Trigonal MgGeO2 from first principles

This crystal was built from MgZnO2 (P3m1; itself made from ZnO by substitution) by replacing Zn by Ge.

How was it computed?
Structure relaxed by PBE in the program VASP. Also run on that structure: the hybrid HSE06@PBE (GPAW). Relaxed separately: the machine-learned potential CHGNet 0.3.0.

Computing times, on virtual CPUs of a shared server
Method | k-points | One run
PBE (VASP) | 12×12×4 | not given
r2SCAN (VASP) | 12×12×4 | not given
HSE06@PBE (GPAW) | 7×7×2 | 6.2 min on 4 CPUs
CHGNet 0.3.0 | n/a | under 1 s on 1 CPU
One run is the wall time to compute the 8-atom cell from scratch, at fixed geometry with those k-points, plus any analysis of its bands, orbitals and charges, which differs between methods.

An atom moved by 1.0 Å as the cell relaxed, so its bonds may not be those that it was built with. The cell's proportions changed by 22% as it relaxed. A machine-learned potential finds that this structure, once disturbed, distorts and gains at least 189 meV per atom.

Where are the atoms?
The crystal is trigonal (P3m1). Its primitive cell in fractional coordinates:
a, b, c = 3.333, 3.333, 12.907 Å; α, β, γ = 90°, 90°, 120°
O 0 0 0.5511
O 0.6667 0.3333 0.8712
O 0 0 0.0481
O 0.6667 0.3333 0.2243
Mg 0.6667 0.3333 0.0406
Mg 0 0 0.2117
Ge 0 0 0.8075
Ge 0.6667 0.3333 0.4848

Ge has 3 O at 2.09 to 2.11 Å.

What does the calculation predict?
Band gap (eV): PBE gives 1.45, HSE06@PBE gives 2.53
Formation energy (eV/atom): PBE gives −1.665
Volume per atom (Å³): PBE gives 15.52, CHGNet 0.3.0 gives 14.91
Harmonic-mean electron mass (m_e): PBE gives 0.670

In PBE the gap is indirect; the valence edge is mainly O p; the conduction edge is mainly Ge p and O p. Local-orbital LDA in the program SIESTA disagrees on the harmonic-mean electron mass, giving 1.271 m_e.

What is known of its stability?
At 0 K, CHGNet 0.3.0 finds it unstable, with imaginary vibration at the zone centre (down to 166i cm⁻¹).